Relaxed structures from a DFT study of Ga on Si's site in SiO2 (P3221)

They can include metastable forms and reference structures, such as a clean host or a free molecule. Learned potentials proposed many of the starting structures, and made any amorphous part.

A periodic cell (GaO48Si23, charge -1), relaxed in r2SCAN:
72
Lattice="-4.9196 -8.521 0 -9.8392 0 0 0 0 -10.8317" pbc="T T T"
Si -13.424 -6.238 -10.819
Si -8.485 -6.24 -10.826
Si -6.108 -1.987 -10.793
O -11.945 -5.981 -10.238
O -7.029 -5.984 -10.178
O -9.515 -1.863 -10.249
O -4.636 -1.745 -10.177
O -9.489 -6.724 -9.672
O -2.171 -2.518 -9.703
O -4.576 -6.702 -9.632
O -7.095 -2.521 -9.636
Si -10.988 -6.603 -9.066
Si -6.033 -6.463 -8.988
Si -8.585 -2.359 -9.006
Si -3.613 -2.247 -9.033
O -11.499 -8.03 -8.609
O -9.12 -3.814 -8.501
O -6.556 -7.856 -8.368
O -4.131 -3.613 -8.356
O -3.494 -1.12 -7.89
O -10.956 -5.535 -7.832
O -6.008 -5.331 -7.833
O -8.685 -1.362 -7.779
Si -10.015 -4.355 -7.267
Ga -12.561 -8.52 -7.22
Si -5.096 -4.165 -7.176
Si -2.555 0 -7.221
O -13.606 -7.157 -6.665
O -8.412 -7.4 -6.553
O -10.928 -3.188 -6.612
O -6.037 -2.985 -6.611
O -9.051 -4.907 -6.086
O -1.637 -0.664 -6.074
O -4.201 -4.707 -5.942
O -6.58 -0.49 -5.832
Si -10.952 -2.057 -5.455
Si -8.533 -6.273 -5.41
Si -3.666 -6.161 -5.437
Si -6.069 -1.918 -5.376
O -12.014 -6.001 -4.808
O -9.495 -1.819 -4.811
O -4.569 -1.8 -4.771
O -7.092 -6.002 -4.739
O -9.555 -6.776 -4.266
O -2.108 -2.538 -4.265
O -4.597 -6.659 -4.195
O -7.026 -2.541 -4.205
Si -11.027 -6.534 -3.65
Si -6.067 -6.476 -3.584
Si -8.505 -2.283 -3.623
Si -3.565 -2.282 -3.618
O -11.55 -7.891 -2.958
O -6.552 -7.88 -2.956
O -9.054 -3.656 -2.981
O -4.103 -3.636 -2.927
O -10.928 -5.423 -2.474
O -8.493 -1.143 -2.469
O -3.487 -1.139 -2.471
O -6.038 -5.36 -2.415
Si -9.992 -4.286 -1.83
Si -5.072 -4.234 -1.782
Si -7.567 0 -1.805
Si -2.566 0 -1.806
O -10.958 -3.16 -1.196
O -13.413 -7.377 -1.142
O -8.407 -7.381 -1.143
O -6.008 -3.097 -1.138
O -9.025 -4.886 -0.684
O -6.633 -0.63 -0.651
O -1.634 -0.641 -0.655
O -4.136 -4.865 -0.629
Si -10.986 -2.044 -0.026

A periodic cell (GaO48Si23, charge +1, atomic moments summing to 1.7 μB), relaxed in r2SCAN:
72
Lattice="-4.9196 -8.521 0 -9.8392 0 0 0 0 -10.8317" pbc="T T T"
Si -3.613 -6.25 -10.819
Si -6.096 -1.992 -10.816
O -11.959 -6.032 -10.224
O -7.004 -5.985 -10.201
O -9.53 -1.845 -10.24
O -4.644 -1.732 -10.172
O -9.458 -6.688 -9.659
O -7.091 -2.538 -9.656
O -2.175 -2.521 -9.698
O -4.566 -6.731 -9.609
Si -10.942 -6.545 -9.073
Si -8.58 -2.394 -9.052
Si -6.043 -6.485 -8.997
Si -3.618 -2.245 -9.032
O -11.456 -8.005 -8.577
O -9.114 -3.805 -8.466
O -6.57 -7.875 -8.378
O -4.145 -3.621 -8.38
O -3.518 -1.131 -7.874
O -10.97 -5.516 -7.82
O -6.012 -5.36 -7.83
O -8.673 -1.359 -7.818
Ga -12.571 -8.52 -7.223
Si -7.495 -8.519 -7.223
Si -10.026 -4.335 -7.229
Si -5.099 -4.187 -7.21
O -8.437 -7.389 -6.568
O -13.588 -7.153 -6.633
O -10.937 -3.16 -6.609
O -6.037 -3.007 -6.613
O -9.07 -4.901 -6.061
O -1.649 -0.641 -6.068
O -4.186 -4.713 -5.972
O -6.519 -0.509 -5.891
Si -8.541 -6.276 -5.409
Si -3.658 -6.128 -5.391
Si -10.965 -2.031 -5.445
Si -6.022 -1.962 -5.372
O -12.012 -5.989 -4.78
O -9.488 -1.785 -4.835
O -4.544 -1.809 -4.769
O -7.099 -5.998 -4.742
O -9.563 -6.794 -4.268
O -4.618 -6.69 -4.214
O -7.042 -2.479 -4.225
O -2.09 -2.528 -4.242
Si -11.016 -6.537 -3.622
Si -6.096 -6.499 -3.582
Si -8.533 -2.269 -3.626
Si -3.549 -2.291 -3.596
O -11.568 -7.908 -2.977
O -6.578 -7.902 -2.969
O -9.059 -3.656 -3.005
O -4.092 -3.665 -2.947
O -8.505 -1.148 -2.459
O -10.912 -5.437 -2.442
O -6.009 -5.383 -2.419
O -3.508 -1.161 -2.44
Si -9.975 -4.279 -1.829
Si -5.055 -4.244 -1.787
Si -7.575 -0.003 -1.805
Si -2.588 -0.002 -1.802
O -8.428 -7.371 -1.153
O -10.936 -3.146 -1.194
O -5.993 -3.091 -1.166
O -13.419 -7.376 -1.148
O -9.005 -4.859 -0.675
O -4.134 -4.863 -0.612
O -6.65 -0.623 -0.634
O -1.649 -0.623 -0.643
Si -8.463 -6.226 -0.012
Si -1.173 -2.029 -0.032

A periodic cell (GaO48Si23, charge +3), relaxed in r2SCAN:
72
Lattice="-4.9196 -8.521 0 -9.8392 0 0 0 0 -10.8317" pbc="T T T"
Si -13.425 -6.24 -10.815
Si -6.084 -1.985 -10.806
O -11.931 -6.021 -10.235
O -6.972 -5.965 -10.207
O -9.51 -1.829 -10.225
O -4.632 -1.718 -10.161
O -2.164 -2.489 -9.69
O -4.543 -6.707 -9.598
O -9.435 -6.641 -9.641
O -7.076 -2.543 -9.649
Si -10.935 -6.54 -9.066
Si -6.025 -6.467 -8.991
Si -8.564 -2.386 -9.034
Si -3.61 -2.233 -9.019
O -11.416 -8.005 -8.59
O -9.115 -3.8 -8.472
O -6.573 -7.863 -8.396
O -4.138 -3.61 -8.373
O -3.511 -1.121 -7.856
O -10.979 -5.502 -7.818
O -6.008 -5.351 -7.821
O -8.645 -1.35 -7.805
Ga -12.539 -8.496 -7.242
Si -7.485 -8.499 -7.227
Si -10.029 -4.323 -7.235
Si -5.094 -4.176 -7.203
O -8.416 -7.366 -6.56
O -13.576 -7.143 -6.642
O -10.928 -3.141 -6.605
O -6.025 -2.995 -6.596
O -9.073 -4.885 -6.064
O -1.628 -0.617 -6.076
O -4.183 -4.706 -5.965
O -6.53 -0.49 -5.878
Si -8.543 -6.253 -5.4
Si -3.66 -6.128 -5.394
Si -10.96 -2.011 -5.446
Si -6.041 -1.936 -5.364
O -12.025 -5.969 -4.76
O -9.493 -1.766 -4.813
O -7.111 -5.963 -4.719
O -4.563 -1.779 -4.748
O -9.577 -6.788 -4.277
O -2.103 -2.497 -4.252
O -4.63 -6.696 -4.226
O -7.044 -2.49 -4.216
Si -11.03 -6.543 -3.617
Si -6.101 -6.495 -3.58
Si -8.532 -2.271 -3.617
Si -3.559 -2.279 -3.59
O -11.581 -7.919 -2.983
O -6.608 -7.898 -2.985
O -9.079 -3.665 -3.022
O -4.097 -3.668 -2.963
O -10.905 -5.459 -2.422
O -5.99 -5.398 -2.4
O -8.503 -1.17 -2.431
O -3.511 -1.176 -2.41
Si -9.97 -4.29 -1.829
Si -5.042 -4.246 -1.785
Si -7.576 -0.008 -1.8
Si -2.58 -0.009 -1.799
O -10.917 -3.161 -1.167
O -5.972 -3.088 -1.154
O -13.412 -7.375 -1.137
O -8.412 -7.387 -1.118
O -8.967 -4.858 -0.696
O -1.61 -0.626 -0.665
O -4.103 -4.852 -0.618
O -6.64 -0.622 -0.632
Si -8.436 -6.215 -0.002
Si -10.987 -2.023 -0.021

A periodic cell (GaO48Si23, atomic moments summing to 0.8 μB), relaxed in r2SCAN:
72
Lattice="-4.9196 -8.521 0 -9.8392 0 0 0 0 -10.8317" pbc="T T T"
Si -13.441 -6.249 -10.821
Si -6.095 -1.991 -10.807
O -11.954 -6.021 -10.227
O -7.017 -5.988 -10.187
O -9.521 -1.849 -10.244
O -4.634 -1.742 -10.175
O -9.469 -6.714 -9.662
O -2.166 -2.519 -9.694
O -4.569 -6.717 -9.617
O -7.085 -2.521 -9.641
Si -10.958 -6.567 -9.07
Si -6.038 -6.477 -8.99
Si -8.577 -2.376 -9.04
Si -3.611 -2.247 -9.031
O -11.46 -8.015 -8.576
O -9.104 -3.799 -8.467
O -6.56 -7.867 -8.365
O -4.132 -3.619 -8.366
O -3.507 -1.125 -7.88
O -10.954 -5.517 -7.831
O -6.007 -5.348 -7.83
O -8.679 -1.353 -7.804
Si -10.015 -4.342 -7.237
Si -5.091 -4.181 -7.194
Ga -7.643 0 -7.217
Si -2.566 -0.001 -7.217
O -8.428 -7.399 -6.554
O -13.591 -7.158 -6.645
O -10.932 -3.175 -6.604
O -6.031 -3.006 -6.605
O -9.059 -4.907 -6.066
O -1.641 -0.655 -6.067
O -4.18 -4.719 -5.962
O -6.545 -0.508 -5.862
Si -8.533 -6.278 -5.401
Si -3.654 -6.146 -5.399
Si -10.959 -2.046 -5.443
Si -6.039 -1.954 -5.369
O -12.003 -6.004 -4.792
O -9.488 -1.809 -4.821
O -4.553 -1.799 -4.769
O -7.087 -6.005 -4.741
O -9.552 -6.786 -4.256
O -4.602 -6.682 -4.2
O -7.033 -2.505 -4.21
O -2.099 -2.534 -4.247
Si -11.014 -6.535 -3.625
Si -6.077 -6.494 -3.58
Si -8.519 -2.277 -3.616
Si -3.556 -2.287 -3.6
O -11.555 -7.899 -2.959
O -6.565 -7.898 -2.962
O -9.048 -3.659 -2.984
O -4.107 -3.652 -2.942
O -10.921 -5.424 -2.454
O -8.501 -1.145 -2.461
O -6.023 -5.38 -2.412
O -3.499 -1.153 -2.448
Si -9.984 -4.279 -1.823
Si -5.065 -4.245 -1.783
Si -7.57 -0.003 -1.801
Si -2.578 -0.001 -1.801
O -8.418 -7.37 -1.153
O -10.946 -3.146 -1.195
O -13.422 -7.382 -1.143
O -6.001 -3.102 -1.147
O -9.024 -4.87 -0.664
O -4.129 -4.865 -0.622
O -6.638 -0.628 -0.64
O -1.645 -0.627 -0.641
Si -8.473 -6.233 -0.004
Si -10.999 -2.033 -0.027

A periodic cell (GaO48Si23, charge +2, atomic moments summing to 2.6 μB), relaxed in r2SCAN:
72
Lattice="-4.9196 -8.521 0 -9.8392 0 0 0 0 -10.8317" pbc="T T T"
Si -3.611 -6.251 -10.818
Si -6.094 -1.99 -10.82
O -11.954 -6.043 -10.228
O -6.999 -5.981 -10.205
O -9.532 -1.84 -10.23
O -4.644 -1.73 -10.169
O -9.455 -6.698 -9.665
O -7.087 -2.542 -9.656
O -2.176 -2.521 -9.696
O -4.563 -6.726 -9.602
Si -10.939 -6.551 -9.077
Si -8.573 -2.408 -9.055
Si -6.044 -6.481 -8.996
Si -3.62 -2.246 -9.03
O -11.458 -8.006 -8.566
O -9.113 -3.813 -8.467
O -6.572 -7.874 -8.382
O -4.147 -3.624 -8.381
O -3.518 -1.134 -7.869
O -10.966 -5.521 -7.824
O -6.019 -5.358 -7.827
O -8.687 -1.357 -7.83
Ga -12.581 -8.516 -7.219
Si -10.03 -4.338 -7.227
Si -5.106 -4.182 -7.214
Si -2.574 0 -7.226
O -8.436 -7.388 -6.572
O -13.618 -7.165 -6.611
O -10.938 -3.161 -6.61
O -6.039 -2.999 -6.613
O -9.069 -4.9 -6.062
O -1.643 -0.641 -6.072
O -4.188 -4.708 -5.975
O -6.527 -0.503 -5.89
Si -8.539 -6.277 -5.41
Si -3.657 -6.115 -5.385
Si -10.966 -2.032 -5.446
Si -6.019 -1.956 -5.371
O -12.011 -5.987 -4.783
O -9.487 -1.788 -4.837
O -4.542 -1.802 -4.769
O -7.098 -5.994 -4.744
O -9.567 -6.796 -4.275
O -4.619 -6.692 -4.215
O -7.038 -2.468 -4.223
O -2.089 -2.525 -4.241
Si -11.018 -6.54 -3.621
Si -6.105 -6.502 -3.583
Si -8.531 -2.266 -3.625
Si -3.548 -2.289 -3.595
O -11.576 -7.906 -2.976
O -6.582 -7.905 -2.973
O -9.05 -3.66 -3.009
O -4.088 -3.669 -2.951
O -8.512 -1.15 -2.455
O -10.906 -5.435 -2.447
O -5.994 -5.387 -2.422
O -3.508 -1.167 -2.433
Si -9.967 -4.282 -1.834
Si -5.048 -4.242 -1.784
Si -7.581 -0.003 -1.803
Si -2.588 -0.004 -1.804
O -8.424 -7.366 -1.161
O -10.913 -3.144 -1.184
O -5.991 -3.092 -1.167
O -13.428 -7.377 -1.147
O -8.998 -4.858 -0.675
O -4.127 -4.86 -0.61
O -6.656 -0.623 -0.63
O -1.647 -0.62 -0.643
Si -8.458 -6.229 -0.013
Si -1.18 -2.024 -0.027

A periodic cell (GaO48Si23, charge -3), relaxed in r2SCAN:
72
Lattice="-4.9196 -8.521 0 -9.8392 0 0 0 0 -10.8317" pbc="T T T"
Si -13.406 -6.344 -10.81
Si -10.892 -1.994 -10.782
Si -8.575 -6.352 -10.698
Si -6.028 -1.587 -10.593
O -4.372 -1.722 -10.291
O -11.922 -6.294 -10.235
O -7.07 -6.055 -10.166
O -9.418 -1.75 -10.225
O -4.606 -6.696 -9.616
O -7.024 -2.524 -9.629
O -2.01 -2.469 -9.567
O -6.181 -0.2 -9.622
O -9.44 -6.87 -9.481
Si -11.073 -7.128 -9.013
Si -6.052 -6.444 -8.974
Si -8.462 -2.243 -8.961
Si -3.519 -2.199 -9.039
O -9.094 -3.678 -8.477
O -4.117 -3.544 -8.371
O -6.532 -7.812 -8.269
O -10.908 -5.616 -7.992
O -6.027 -5.257 -7.876
O -3.472 -1.089 -7.857
O -8.52 -1.188 -7.785
Si -10.039 -4.438 -7.401
Ga -12.398 -8.2 -7.349
Si -5.119 -4.086 -7.223
Si -2.505 -0.02 -7.149
O -11.009 -3.325 -6.678
O -6.053 -2.916 -6.635
O -8.308 -7.462 -6.362
O -13.752 -7.239 -6.445
O -9.039 -4.947 -6.19
O -1.584 -0.782 -6.072
O -4.257 -4.651 -5.982
O -6.57 -0.41 -5.846
Si -10.995 -2.229 -5.506
Si -8.549 -6.227 -5.366
Si -3.753 -6.084 -5.394
Si -6.097 -1.839 -5.404
O -12.072 -5.818 -4.857
O -9.536 -2.114 -4.859
O -4.598 -1.785 -4.756
O -7.179 -5.87 -4.582
O -9.644 -6.684 -4.272
O -2.176 -2.641 -4.311
O -7.032 -2.506 -4.223
O -4.646 -6.403 -4.063
Si -11.124 -6.395 -3.695
Si -8.519 -2.335 -3.64
Si -3.591 -2.284 -3.612
Si -6.112 -6.288 -3.432
O -11.77 -7.72 -3.086
O -6.539 -7.72 -2.821
O -8.94 -3.671 -2.828
O -4.134 -3.571 -2.829
O -8.655 -1.059 -2.66
O -10.967 -5.304 -2.506
O -3.381 -1.088 -2.547
O -6.096 -5.192 -2.256
Si -12.579 -8.518 -1.939
Si -7.471 -8.493 -1.753
Si -9.975 -4.29 -1.746
Si -5.056 -4.117 -1.589
O -13.534 -7.496 -1.125
O -8.483 -7.454 -1.068
O -10.889 -3.118 -1.119
O -6.571 -0.752 -1.093
O -5.863 -2.999 -0.853
O -9.148 -5.016 -0.581
O -4.018 -4.936 -0.633
O -1.62 -0.634 -0.614

A periodic cell (GaO48Si23, charge -3), relaxed in r2SCAN:
72
Lattice="-4.9196 -8.521 0 -9.8392 0 0 0 0 -10.8317" pbc="T T T"
Si -13.382 -6.302 -10.824
Si -6.098 -2.087 -10.792
O -11.906 -6.003 -10.255
O -7.065 -6.108 -10.179
O -9.46 -1.789 -10.196
O -4.607 -1.794 -10.24
O -9.515 -6.954 -9.818
O -2.129 -2.367 -9.698
O -4.555 -6.737 -9.638
O -7.057 -2.403 -9.543
Si -10.957 -6.678 -9.098
Si -6.016 -6.493 -9.005
Si -3.591 -2.155 -9.039
Si -8.537 -2.192 -8.895
O -11.613 -7.977 -8.512
O -9.025 -3.681 -8.424
O -6.466 -7.86 -8.285
O -4.039 -3.519 -8.319
O -10.752 -5.543 -7.962
O -5.968 -5.262 -7.98
O -3.547 -0.94 -7.982
O -8.685 -1.183 -7.697
Si -9.934 -4.356 -7.274
Si -7.453 -8.485 -7.164
Si -4.97 -4.252 -7.194
Ga -12.702 -8.201 -6.949
O -10.963 -3.285 -6.641
O -8.285 -7.321 -6.453
O -5.924 -3.144 -6.52
O -4.008 -4.991 -6.166
O -9.021 -4.876 -6.055
O -1.806 -0.877 -6.075
O -6.483 -0.574 -5.925
O -5.362 -7.11 -5.437
Si -3.76 -6.491 -5.411
Si -11.018 -2.2 -5.449
Si -6.024 -1.969 -5.399
Si -8.447 -6.189 -5.298
O -11.912 -6.156 -5.004
O -9.554 -1.937 -4.827
O -4.535 -1.835 -4.756
O -7.146 -5.752 -4.515
O -9.511 -6.758 -4.222
O -2.132 -2.732 -4.246
O -7.03 -2.541 -4.232
Si -5.805 -6.546 -3.85
Si -11.038 -6.525 -3.733
O -4.135 -6.295 -3.737
Si -8.508 -2.311 -3.658
Si -3.564 -2.344 -3.59
O -6.389 -7.955 -3.142
O -11.489 -7.872 -2.943
O -9.015 -3.653 -2.925
O -4.234 -3.572 -2.83
O -10.976 -5.363 -2.566
O -8.498 -1.115 -2.564
O -3.341 -1.163 -2.516
O -6.025 -5.553 -2.391
Si -7.304 -8.509 -1.962
Si -7.52 -0.042 -1.855
Si -5.128 -4.405 -1.774
Si -9.998 -4.321 -1.837
O -8.285 -7.42 -1.28
O -13.35 -7.514 -1.051
O -10.886 -3.171 -1.125
O -6.081 -3.342 -0.973
O -6.571 -0.788 -0.783
O -1.484 -0.61 -0.754
O -9.08 -5.006 -0.695
O -4.074 -4.945 -0.657
Si -8.481 -6.37 -0.078
Si -10.906 -1.983 -0.023

A periodic cell (GaO108Si53, charge -1), relaxed in r2SCAN:
162
Lattice="7.3794 -4.2605 -10.8317 0 8.521 -10.8317 7.3794 4.2605 10.8317" pbc="T T T"
O 8.534 5.621 -17.483
O 5.725 3.615 -16.898
Si 6.265 2.228 -16.281
O 7.719 2.451 -15.627
O 7.702 6.11 -15.008
Si 8.718 1.972 -14.45
Si 11.114 6.273 -14.474
Si 6.226 6.296 -14.408
O 8.154 0.606 -13.799
O 5.703 4.905 -13.781
O 10.608 4.902 -13.798
O 8.753 3.107 -13.293
O 11.191 7.392 -13.298
O 6.249 7.414 -13.238
Si 7.215 0 -12.637
Si 4.766 4.271 -12.628
Si 9.676 4.263 -12.65
O 6.276 1.144 -11.993
O 3.812 5.391 -11.975
O 8.736 5.398 -11.992
O 8.153 -0.608 -11.475
O 10.612 3.646 -11.481
O 5.705 3.65 -11.467
O 3.226 7.88 -11.476
O 8.159 7.912 -11.47
O 13.083 7.876 -11.494
Si 6.22 2.265 -10.828
Si 3.734 6.509 -10.799
Si 8.676 6.523 -10.835
O 7.684 2.492 -10.195
O 5.209 6.747 -10.184
O 10.139 6.761 -10.196
O 5.219 1.782 -9.655
O 10.143 1.762 -9.673
O 7.676 6.022 -9.669
O 12.603 6.005 -9.691
O 7.718 -2.453 -9.648
O 2.744 5.987 -9.639
Si 6.265 -2.228 -8.994
Si 3.765 2.023 -9.002
Si 8.686 1.999 -9.027
Si 1.251 6.171 -9.021
Si 6.216 6.259 -9.023
Si 11.155 6.266 -9.04
O 3.255 9.048 -8.597
O 8.165 0.63 -8.36
O 5.7 4.878 -8.371
O 10.63 4.886 -8.392
O 8.177 9.139 -8.388
O 13.105 9.166 -8.376
O 8.75 3.131 -7.876
O 6.31 7.375 -7.861
O 11.238 7.391 -7.884
O 6.292 -1.102 -7.832
O 3.82 3.143 -7.839
O 1.153 7.16 -7.79
Si 7.21 0.056 -7.182
Si 4.739 4.309 -7.197
Si 9.697 4.263 -7.231
Ga 2.198 8.52 -7.219
Si 7.24 8.521 -7.221
Si 12.182 8.521 -7.221
O 11.201 1.118 -6.603
O 6.25 1.23 -6.619
O 8.77 5.409 -6.582
O 13.671 5.363 -6.611
O 3.818 5.474 -6.586
O 6.311 9.667 -6.58
O 11.238 9.652 -6.559
O 3.25 -0.625 -6.051
O 0.784 3.63 -6.083
O 10.632 3.628 -6.078
O 8.176 7.902 -6.053
O 5.666 3.699 -6.016
O 8.095 -0.455 -5.931
O 3.256 7.992 -5.842
Si 3.775 -2.005 -5.403
Si 8.631 -1.911 -5.421
Si 11.144 2.238 -5.44
Si 1.306 2.262 -5.416
Si 6.204 2.305 -5.412
Si 8.709 6.522 -5.412
Si 3.765 6.571 -5.378
O 5.224 -1.744 -4.752
O 10.123 -1.727 -4.803
O 2.763 2.499 -4.769
O 7.67 2.526 -4.772
O 12.599 2.478 -4.787
O 5.267 6.709 -4.78
O 10.174 6.758 -4.785
O 10.133 1.757 -4.274
O 12.635 6.006 -4.271
O 5.21 10.297 -4.257
O 5.221 1.766 -4.246
O 2.812 5.95 -4.201
O 7.729 6.001 -4.238
O 10.139 10.281 -4.247
Si 3.761 1.996 -3.6
Si 8.68 2.003 -3.622
Si 13.599 1.996 -3.614
Si 6.254 6.218 -3.617
Si 11.181 6.255 -3.623
Si 8.677 10.519 -3.608
O 3.234 0.613 -2.962
O 8.156 0.627 -2.968
O 13.085 0.61 -2.976
O 5.727 4.839 -2.974
O 10.648 4.878 -2.971
O 8.159 9.129 -2.973
O 8.776 3.119 -2.453
O 11.238 7.374 -2.458
O 8.735 11.644 -2.45
O 3.834 3.109 -2.431
O 13.654 3.116 -2.45
O 6.312 7.33 -2.445
Si 2.296 -0.002 -1.793
Si 7.221 0.023 -1.796
Si 12.146 -0.01 -1.814
Si 4.774 4.26 -1.805
Si 9.713 4.261 -1.805
Si 7.221 8.499 -1.815
O 11.238 1.147 -1.153
O 1.374 1.153 -1.151
O 6.311 1.19 -1.166
O 3.834 5.411 -1.18
O 8.778 5.403 -1.157
O 6.25 9.629 -1.205
O 10.647 3.642 -0.64
O 5.725 3.681 -0.635
O 8.155 7.894 -0.642
Si 1.338 2.287 0.008
Si 6.252 2.301 0.008
Si 11.181 2.266 0.012
Si 3.761 6.524 -0.011
Si 8.68 6.518 0.012
Si 6.227 10.746 -0.034
O 7.727 2.519 0.629
O 2.811 2.569 0.592
O 5.221 6.754 0.634
O 7.701 10.933 0.566
O 12.635 2.515 0.66
O 10.133 6.765 0.664
O 5.266 1.809 1.17
O 10.174 1.763 1.174
O 7.67 5.995 1.162
Si 3.763 1.948 1.769
Si 8.708 1.999 1.803
Si 6.204 6.215 1.801
O 8.095 8.975 2.32
O 5.665 4.821 2.404
O 10.632 4.893 2.466
O 3.817 3.048 2.975
O 8.769 3.113 2.971
O 6.248 7.291 3.007
Si 4.739 4.212 3.586
Si 9.696 4.259 3.62
Si 7.21 8.465 3.571
O 8.751 5.391 4.265
O 5.7 3.643 4.76
Si 6.217 2.263 5.412
O 7.677 2.5 6.058
O 7.685 6.029 6.585

A periodic cell (GaO48Si23, charge -1), relaxed in HSE06:
72
Lattice="-4.9196 -8.521 0 -9.8392 0 0 0 0 -10.8317" pbc="T T T"
Si -13.427 -6.249 -10.818
Si -8.492 -6.246 -10.827
Si -6.112 -1.996 -10.791
O -11.956 -5.978 -10.235
O -7.043 -5.989 -10.168
O -9.531 -1.862 -10.242
O -4.647 -1.747 -10.168
O -9.502 -6.723 -9.683
O -2.187 -2.516 -9.714
O -4.589 -6.703 -9.64
O -7.105 -2.526 -9.644
Si -10.994 -6.59 -9.069
Si -6.037 -6.457 -8.987
Si -8.588 -2.349 -9.009
Si -3.618 -2.242 -9.031
O -11.493 -8.009 -8.602
O -9.113 -3.8 -8.497
O -6.552 -7.844 -8.358
O -4.125 -3.603 -8.345
O -3.49 -1.108 -7.901
O -10.95 -5.517 -7.844
O -5.999 -5.325 -7.837
O -8.671 -1.352 -7.791
Si -10.005 -4.35 -7.27
Si -7.47 -8.52 -7.221
Si -5.085 -4.17 -7.173
Ga -7.626 0 -7.221
O -13.591 -7.168 -6.654
O -10.919 -3.194 -6.608
O -6.031 -3.003 -6.6
O -8.409 -7.41 -6.543
O -9.047 -4.917 -6.095
O -1.635 -0.676 -6.083
O -4.195 -4.72 -5.944
O -6.576 -0.512 -5.838
Si -10.957 -2.064 -5.456
Si -8.539 -6.278 -5.41
Si -3.67 -6.171 -5.435
Si -6.075 -1.932 -5.374
O -12.026 -5.998 -4.799
O -9.509 -1.82 -4.804
O -4.583 -1.801 -4.761
O -7.107 -6.005 -4.728
O -9.568 -6.775 -4.275
O -2.123 -2.533 -4.274
O -4.612 -6.66 -4.202
O -7.037 -2.545 -4.207
Si -11.032 -6.526 -3.652
Si -6.072 -6.47 -3.582
Si -8.508 -2.272 -3.624
Si -3.572 -2.276 -3.616
O -11.541 -7.881 -2.952
O -9.047 -3.642 -2.974
O -6.548 -7.869 -2.946
O -4.099 -3.626 -2.916
O -10.919 -5.409 -2.488
O -8.483 -1.129 -2.479
O -3.483 -1.129 -2.479
O -6.03 -5.352 -2.42
Si -9.982 -4.283 -1.832
Si -5.062 -4.237 -1.779
Si -7.552 0 -1.805
Si -2.561 0 -1.806
O -10.95 -3.167 -1.193
O -13.403 -7.39 -1.134
O -8.403 -7.39 -1.135
O -5.997 -3.109 -1.125
O -9.022 -4.896 -0.693
O -1.632 -0.652 -0.663
O -6.624 -0.641 -0.656
O -4.129 -4.879 -0.634
Si -10.992 -2.051 -0.028

A periodic cell (GaO48Si23, charge -3), relaxed in HSE06:
72
Lattice="-4.9196 -8.521 0 -9.8392 0 0 0 0 -10.8317" pbc="T T T"
Si -13.41 -6.35 -10.81
Si -10.9 -1.997 -10.779
Si -8.578 -6.361 -10.701
Si -6.034 -1.589 -10.595
O -4.387 -1.718 -10.277
O -11.936 -6.288 -10.221
O -7.082 -6.056 -10.157
O -9.436 -1.745 -10.213
O -6.203 -0.192 -9.652
O -4.619 -6.704 -9.627
O -7.043 -2.514 -9.64
O -2.027 -2.467 -9.576
O -9.453 -6.879 -9.495
Si -11.077 -7.134 -9.023
Si -6.055 -6.438 -8.975
Si -8.473 -2.235 -8.959
Si -3.527 -2.19 -9.037
O -9.09 -3.667 -8.459
O -4.109 -3.533 -8.36
O -6.526 -7.801 -8.26
O -10.897 -5.615 -7.995
O -6.016 -5.251 -7.882
O -3.469 -1.075 -7.863
O -8.509 -1.17 -7.799
Si -10.035 -4.442 -7.397
Ga -12.386 -8.206 -7.339
Si -5.107 -4.089 -7.222
Si -2.5 -0.017 -7.15
O -11.005 -3.333 -6.67
O -6.047 -2.93 -6.629
O -8.306 -7.469 -6.356
O -13.721 -7.238 -6.438
O -9.033 -4.956 -6.192
O -1.579 -0.788 -6.084
O -4.25 -4.663 -5.988
O -6.561 -0.43 -5.856
Si -11.002 -2.232 -5.508
Si -8.552 -6.233 -5.365
Si -3.748 -6.088 -5.389
Si -6.102 -1.853 -5.402
O -9.549 -2.111 -4.853
O -12.079 -5.809 -4.834
O -4.613 -1.79 -4.745
O -7.186 -5.874 -4.581
O -9.65 -6.682 -4.274
O -2.19 -2.638 -4.323
O -7.049 -2.509 -4.233
O -4.658 -6.412 -4.076
Si -11.12 -6.384 -3.686
Si -8.527 -2.322 -3.638
Si -3.595 -2.279 -3.611
Si -6.115 -6.285 -3.436
O -11.752 -7.709 -3.072
O -6.534 -7.717 -2.823
O -8.934 -3.649 -2.81
O -4.127 -3.563 -2.82
O -8.653 -1.038 -2.675
O -3.375 -1.076 -2.56
O -10.953 -5.294 -2.503
O -6.089 -5.189 -2.265
Si -12.57 -8.517 -1.941
Si -7.463 -8.492 -1.758
Si -9.963 -4.284 -1.738
Si -5.049 -4.121 -1.589
O -13.519 -7.504 -1.116
O -8.474 -7.457 -1.069
O -10.884 -3.128 -1.103
O -6.576 -0.783 -1.113
O -5.854 -3.018 -0.842
O -9.14 -5.022 -0.582
O -4.015 -4.95 -0.643
O -1.616 -0.641 -0.626
